Computed properties of Ti3Sn2N5 (C2/m)

The starting structure is that of TiN (Fm-3m), with 2/5 of the Ti replaced by Sn in one ordered arrangement.

Structure relaxed by PBEsol in a DFT program. Also run on that structure: the hybrid HSE06.

Computing times, on virtual CPUs of a shared Intel Xeon server
Method | k-points | One run
PBEsol | 10×10×10 | 78 s on 8 CPUs
r2SCAN | 10×10×10 | 2.4 min on 4 CPUs
HSE06 | 10×10×10 | 45 min on 16 CPUs
One run is the wall time to compute the 10-atom cell from scratch, at fixed geometry with those k-points, plus any analysis of its bands, orbitals and charges, which differs between methods.

HSE06 tends to make a metal's bands too wide and its moments too large, so a GGA is often nearer to measurement. The density of states is a broadened average over interpolated bands, and can be 20% or more from the value at the Fermi level itself.

The crystal is monoclinic (C2/m). Its primitive cell in extended XYZ format, in Å:
10
Lattice="0 -3.0732 0 -5.8086 1.5366 -0.1164 -1.7411 1.5366 -6.6968" pbc="T T T"
N -6.642 1.537 -4.707
N -2.806 1.537 -5.851
N -4.744 -1.537 -0.962
N -0.907 -1.537 -2.106
N -3.775 0 -3.407
Ti -5.568 1.537 -2.752
Ti -1.982 -1.537 -4.061
Ti 0 -1.537 0
Sn -4.556 0 -5.42
Sn -2.994 0 -1.393

Formation energy (eV/atom): PBEsol gives −0.741
Volume per atom (Å³): PBEsol gives 11.89
Density of states at E_F (states/eV per atom): PBEsol gives 0.43, HSE06 gives 0.26

It has no band gap in PBEsol, and the states at the Fermi level are mainly Ti d. It has none in HSE06 either. The machine-learned potential PET-OMat-S has no result, as it relaxes the parent to another structure.